Relaxed structures: ScSnSbTe4

In ScSnSbTe4, one Te atom in 16 (next to 3 Sc and 3 Sn) was replaced by P or I. All runs used one cell of 28 atoms, in which the atoms and the lattice relaxed.

P substituting for Te (next to 3 Sc and 3 Sn) in ScSnSbTe4 (R3m), 1 in 16, relaxed in rev-vdW-DF2 (VASP):
{"group": "R3m", "cell": {"a": 8.469, "c": 41.216}, "sites": [["P", "3a", 0, 0, 0.7814], ["Sb", "3a", 0, 0, 0.9314], ["Sb", "9b", 0.0056, 0.5028, 0.9266], ["Sc", "3a", 0, 0, 0.0738], ["Sc", "9b", 0.178, 0.3559, 0.4097], ["Sn", "3a", 0, 0, 0.5027], ["Sn", "9b", 0.02, 0.51, 0.4951], ["Te", "3a", 0, 0, 0.2076], ["Te", "3a", 0, 0, 0.3749], ["Te", "3a", 0, 0, 0.634], ["Te", "9b", 0.0003, 0.5002, 0.3702], ["Te", "9b", 0.1671, 0.3342, 0.1158], ["Te", "9b", 0.1696, 0.3392, 0.544], ["Te", "9b", 0.1706, 0.3411, 0.97]]}

I substituting for Te (next to 3 Sc and 3 Sn) in ScSnSbTe4 (R3m), 1 in 16, relaxed in rev-vdW-DF2 (VASP):
{"group": "R3m", "cell": {"a": 8.537, "c": 42.16}, "sites": [["I", "3a", 0, 0, 0.2791], ["Sb", "3a", 0, 0, 0.4276], ["Sb", "9b", 0.1678, 0.3356, 0.7639], ["Sc", "3a", 0, 0, 0.5733], ["Sc", "9b", 0.0112, 0.5056, 0.5717], ["Sn", "3a", 0, 0, 0.9986], ["Sn", "9b", 0.1693, 0.3386, 0.3358], ["Te", "3a", 0, 0, 0.137], ["Te", "3a", 0, 0, 0.7107], ["Te", "3a", 0, 0, 0.8673], ["Te", "9b", 0.0007, 0.5003, 0.8702], ["Te", "9b", 0.0038, 0.5019, 0.7107], ["Te", "9b", 0.0058, 0.5029, 0.1354], ["Te", "9b", 0.1675, 0.335, 0.6145]]}
